Relaxed structures: Ru2FeAl

One point defect at a time was put into Ru2FeAl: Fe-on-Al antisite; Fe vacancy. The perfect cell has 32 atoms. Its lattice was held, and the atoms relaxed.

Ru2FeAl (P4/mmm), spin-polarized, relaxed in r2SCAN:
{"group": "P4/mmm", "cell": {"a": 4.183, "c": 2.98}, "sites": [["Al", "1c", 0.5, 0.5, 0], ["Fe", "1a", 0, 0, 0], ["Ru", "2e", 0, 0.5, 0.5]]}

Ru2FeAl (P4/mmm), spin-polarized, relaxed in r2SCAN+rVV10:
{"group": "P4/mmm", "cell": {"a": 4.172, "c": 2.973}, "sites": [["Al", "1c", 0.5, 0.5, 0], ["Fe", "1a", 0, 0, 0], ["Ru", "2e", 0, 0.5, 0.5]]}

A neutral Fe-on-Al antisite in Ru2FeAl (P4/mmm), 32-atom cell, spin-polarized, relaxed in r2SCAN:
{"group": "I4/mmm", "cell": {"a": 8.366, "c": 11.92}, "sites": [["Al", "2b", 0, 0, 0.5], ["Al", "4c", 0, 0.5, 0], ["Al", "4d", 0, 0.5, 0.25], ["Al", "4e", 0, 0, 0.2502], ["Fe", "2a", 0, 0, 0], ["Fe", "8f", 0.25, 0.25, 0.25], ["Fe", "8h", 0.2495, 0.2495, 0.5], ["Ru", "16n", 0, 0.2492, 0.1243], ["Ru", "16n", 0, 0.2504, 0.3748]]}

A neutral Fe-on-Al antisite in Ru2FeAl (P4/mmm), 32-atom cell, spin-polarized, relaxed in PBEsol:
{"group": "I4/mmm", "cell": {"a": 8.306, "c": 11.832}, "sites": [["Al", "2a", 0, 0, 0], ["Al", "4c", 0, 0.5, 0], ["Al", "4d", 0, 0.5, 0.25], ["Al", "4e", 0, 0, 0.2496], ["Fe", "2b", 0, 0, 0.5], ["Fe", "8f", 0.25, 0.25, 0.25], ["Fe", "8h", 0.2495, 0.2495, 0], ["Ru", "16n", 0, 0.2478, 0.376], ["Ru", "16n", 0, 0.2508, 0.1252]]}

A neutral Fe-on-Al antisite in Ru2FeAl (P4/mmm), 32-atom cell, spin-polarized, relaxed in r2SCAN+rVV10:
{"group": "I4/mmm", "cell": {"a": 8.343, "c": 11.891}, "sites": [["Al", "2a", 0, 0, 0], ["Al", "4c", 0, 0.5, 0], ["Al", "4d", 0, 0.5, 0.25], ["Al", "4e", 0, 0, 0.2498], ["Fe", "2b", 0, 0, 0.5], ["Fe", "8f", 0.25, 0.25, 0.25], ["Fe", "8h", 0.2495, 0.2495, 0], ["Ru", "16n", 0, 0.2491, 0.3757], ["Ru", "16n", 0, 0.2505, 0.1252]]}

A neutral Fe vacancy in Ru2FeAl (P4/mmm), 32-atom cell, spin-polarized, relaxed in r2SCAN:
{"group": "I4/mmm", "cell": {"a": 8.366, "c": 11.92}, "sites": [["Al", "8f", 0.25, 0.25, 0.25], ["Al", "8h", 0.2485, 0.2485, 0], ["Fe", "2b", 0, 0, 0.5], ["Fe", "4c", 0, 0.5, 0], ["Fe", "4d", 0, 0.5, 0.25], ["Fe", "4e", 0, 0, 0.2463], ["Ru", "16n", 0, 0.2491, 0.3755], ["Ru", "16n", 0, 0.2495, 0.125]]}

A neutral Fe vacancy in Ru2FeAl (P4/mmm), 32-atom cell, spin-polarized, relaxed in PBEsol:
{"group": "I4/mmm", "cell": {"a": 8.306, "c": 11.832}, "sites": [["Al", "8f", 0.25, 0.25, 0.25], ["Al", "8h", 0.248, 0.248, 0], ["Fe", "2b", 0, 0, 0.5], ["Fe", "4c", 0, 0.5, 0], ["Fe", "4d", 0, 0.5, 0.25], ["Fe", "4e", 0, 0, 0.2461], ["Ru", "16n", 0, 0.2493, 0.3758], ["Ru", "16n", 0, 0.2493, 0.1253]]}

A neutral Fe vacancy in Ru2FeAl (P4/mmm), 32-atom cell, spin-polarized, relaxed in r2SCAN+rVV10:
{"group": "I4/mmm", "cell": {"a": 8.343, "c": 11.891}, "sites": [["Al", "8f", 0.25, 0.25, 0.25], ["Al", "8h", 0.2485, 0.2485, 0], ["Fe", "2b", 0, 0, 0.5], ["Fe", "4c", 0, 0.5, 0], ["Fe", "4d", 0, 0.5, 0.25], ["Fe", "4e", 0, 0, 0.2464], ["Ru", "16n", 0, 0.2491, 0.3755], ["Ru", "16n", 0, 0.2493, 0.1249]]}
